Relaxed structures: Cs2RbI3

Films of Cs2RbI3 with (100) faces were cut to different thicknesses. Each has the bulk's composition, and bare surfaces. Indices refer to the conventional cell of the ordered crystal (Immm). On the cubic axes of the simpler crystal in which Rb and Cs aren't told apart, (100) is of the type {110}. The in-plane lattice was held at the bulk's, and all atoms relaxed.

Cs2RbI3 (Immm), relaxed in PBEsol (GPAW):
{"group": "Immm", "cell": {"a": 5.314, "b": 7.545, "c": 15.983}, "sites": [["Cs", "4i", 0, 0, 0.3316], ["I", "2d", 0, 0.5, 0], ["I", "4j", 0, 0.5, 0.3413], ["Rb", "2a", 0, 0, 0]]}

Cs2RbI3 (Immm), relaxed in r2SCAN (VASP):
{"group": "Immm", "cell": {"a": 5.406, "b": 7.681, "c": 16.28}, "sites": [["Cs", "4i", 0, 0, 0.3314], ["I", "2d", 0, 0.5, 0], ["I", "4j", 0, 0.5, 0.342], ["Rb", "2a", 0, 0, 0]]}

The (100) surface of Cs2RbI3 (Immm), 5.3 Å film, relaxed in HSE06 (VASP):
12
Lattice="16.3309 0 0 0 7.7178 0 0 0 15.6583" pbc="T T F"
I 2.716 0 6.502
I 13.615 0 6.502
I 8.165 0 6.604
Cs 2.761 3.859 6.591
Cs 13.57 3.859 6.591
Rb 8.165 3.859 6.91
Rb 0 0 8.748
Cs 5.405 0 9.067
Cs 10.926 0 9.067
I 0 3.859 9.054
I 5.45 3.859 9.156
I 10.881 3.859 9.156

The (100) surface of Cs2RbI3 (Immm), 5.3 Å film, relaxed in PBEsol (GPAW):
12
Lattice="15.9813 0 0 0 7.5441 0 0 0 15.6583" pbc="T T F"
I 2.647 0 6.544
I 13.335 0 6.544
I 7.991 0 6.584
Cs 2.684 3.772 6.607
Cs 13.298 3.772 6.607
Rb 7.991 3.772 6.853
Rb 0 0 8.805
Cs 5.307 0 9.052
Cs 10.674 0 9.052
I 0 3.772 9.074
I 5.344 3.772 9.114
I 10.637 3.772 9.114

The (100) surface of Cs2RbI3 (Immm), 5.3 Å film, relaxed in r2SCAN (VASP):
12
Lattice="16.2798 0 0 0 7.6809 0 0 0 15.6583" pbc="T T F"
I 2.71 0 6.51
I 13.57 0 6.51
Cs 2.756 3.84 6.536
Cs 13.524 3.84 6.536
I 8.14 0 6.619
Rb 8.14 3.84 6.878
Rb 0 0 8.78
I 0 3.84 9.039
Cs 5.384 0 9.122
Cs 10.896 0 9.122
I 5.43 3.84 9.149
I 10.85 3.84 9.149

The (100) surface of Cs2RbI3 (Immm), 8.0 Å film, relaxed in HSE06 (VASP):
18
Lattice="16.3309 0 0 0 7.7178 0 0 0 18.3166" pbc="T T F"
I 2.615 0 6.525
I 8.165 0 6.453
I 13.716 0 6.525
Cs 2.711 3.859 6.514
Cs 13.62 3.859 6.514
Rb 8.165 3.859 6.683
Rb 0 0 9.158
Cs 5.42 0 9.158
Cs 10.911 0 9.158
I 0 3.859 9.158
I 5.509 3.859 9.158
I 10.822 3.859 9.158
Rb 8.165 3.859 11.633
I 2.615 0 11.791
I 13.716 0 11.791
Cs 2.711 3.859 11.803
Cs 13.62 3.859 11.803
I 8.165 0 11.863

The (100) surface of Cs2RbI3 (Immm), 8.0 Å film, relaxed in PBEsol (GPAW):
18
Lattice="15.9813 0 0 0 7.5441 0 0 0 18.3166" pbc="T T F"
I 7.991 0 6.508
I 2.553 0 6.57
I 13.428 0 6.57
Cs 2.652 3.772 6.551
Cs 13.33 3.772 6.551
Rb 7.991 3.772 6.72
Rb 0 0 9.158
Cs 5.298 0 9.158
Cs 10.683 0 9.158
I 0 3.772 9.158
I 5.376 3.772 9.158
I 10.605 3.772 9.158
Rb 7.991 3.772 11.596
I 2.553 0 11.746
I 13.428 0 11.746
I 7.991 0 11.808
Cs 2.652 3.772 11.766
Cs 13.33 3.772 11.766

The (100) surface of Cs2RbI3 (Immm), 8.0 Å film, relaxed in r2SCAN (VASP):
18
Lattice="16.2798 0 0 0 7.6809 0 0 0 18.3166" pbc="T T F"
I 2.598 0 6.533
I 8.14 0 6.45
I 13.682 0 6.533
Cs 2.705 3.84 6.496
Cs 13.575 3.84 6.496
Rb 8.14 3.84 6.669
Rb 0 0 9.158
Cs 5.403 0 9.158
Cs 10.877 0 9.158
I 0 3.84 9.158
I 5.496 3.84 9.158
I 10.784 3.84 9.158
Rb 8.14 3.84 11.648
I 2.598 0 11.783
I 13.682 0 11.783
Cs 2.705 3.84 11.82
Cs 13.575 3.84 11.82
I 8.14 0 11.866

The (100) surface of Cs2RbI3 (Immm), 10.6 Å film, relaxed in HSE06 (VASP):
24
Lattice="16.3309 0 0 0 7.7178 0 0 0 20.9749" pbc="T T F"
I 8.165 0 6.378
I 2.611 0 6.507
I 13.72 0 6.507
Cs 2.728 3.859 6.528
Cs 13.603 3.859 6.528
Rb 8.165 3.859 6.676
Rb 0 0 9.041
Cs 5.444 0 9.022
Cs 10.887 0 9.022
I 0 3.859 9.111
I 5.531 3.859 9.105
I 10.8 3.859 9.105
I 2.634 0 11.87
I 8.165 0 11.864
I 13.697 0 11.87
Rb 8.165 3.859 11.934
Cs 2.721 3.859 11.953
Cs 13.61 3.859 11.953
Rb 0 0 14.299
Cs 5.438 0 14.447
Cs 10.893 0 14.447
I 5.554 3.859 14.468
I 10.777 3.859 14.468
I 0 3.859 14.597

The (100) surface of Cs2RbI3 (Immm), 10.6 Å film, relaxed in PBEsol (GPAW):
24
Lattice="15.9813 0 0 0 7.5441 0 0 0 20.9749" pbc="T T F"
I 7.991 0 6.458
I 2.547 0 6.583
I 13.434 0 6.583
Cs 2.668 3.772 6.595
Cs 13.313 3.772 6.595
Rb 7.991 3.772 6.728
Rb 0 0 9.095
Cs 5.322 0 9.062
Cs 10.659 0 9.062
I 0 3.772 9.147
I 5.409 3.772 9.141
I 10.573 3.772 9.141
I 2.582 0 11.834
I 7.991 0 11.828
I 13.399 0 11.834
Cs 2.668 3.772 11.913
Rb 7.991 3.772 11.88
Cs 13.313 3.772 11.913
Rb 0 0 14.247
Cs 5.322 0 14.38
Cs 10.659 0 14.38
I 5.444 3.772 14.392
I 10.538 3.772 14.392
I 0 3.772 14.517

The (100) surface of Cs2RbI3 (Immm), 10.6 Å film, relaxed in r2SCAN (VASP):
24
Lattice="16.2798 0 0 0 7.6809 0 0 0 20.9749" pbc="T T F"
I 8.14 0 6.388
I 2.587 0 6.528
I 13.693 0 6.528
Cs 2.72 3.84 6.507
Cs 13.56 3.84 6.507
Rb 8.14 3.84 6.657
Rb 0 0 9.085
Cs 5.421 0 9.051
Cs 10.859 0 9.051
I 0 3.84 9.12
I 5.522 3.84 9.116
I 10.758 3.84 9.116
I 2.618 0 11.859
I 8.14 0 11.855
I 13.662 0 11.859
Cs 2.719 3.84 11.924
Rb 8.14 3.84 11.89
Cs 13.561 3.84 11.924
Rb 0 0 14.318
I 5.553 3.84 14.447
I 10.727 3.84 14.447
Cs 5.42 0 14.468
Cs 10.86 0 14.468
I 0 3.84 14.587
